Relaxed structures: IrCoSi2

Films of IrCoSi2 with (001) faces were cut to different thicknesses. Each has the bulk's composition, and bare surfaces. The in-plane lattice was held at the bulk's, and all atoms relaxed.

The (001) surface of IrCoSi2 (P21), 9.3 Å film, relaxed in PBE (VASP):
16
Lattice="4.5993 0 0 0 4.6327 0 0 0 20.8173" pbc="T T F"
Ir 4.13 3.897 6.629
Si 1.821 3.062 6.653
Si 4.156 1.565 7.279
Co 1.865 0.753 7.445
Co 2.707 3.022 8.823
Si 0.492 3.897 8.799
Si 2.718 0.705 9.582
Ir 0.471 1.631 9.683
Ir 4.113 3.947 11.134
Si 1.866 3.021 11.235
Co 1.878 0.706 11.994
Si 4.092 1.581 12.018
Co 2.719 3.069 13.372
Si 0.428 3.881 13.539
Si 2.764 0.746 14.164
Ir 0.454 1.58 14.189
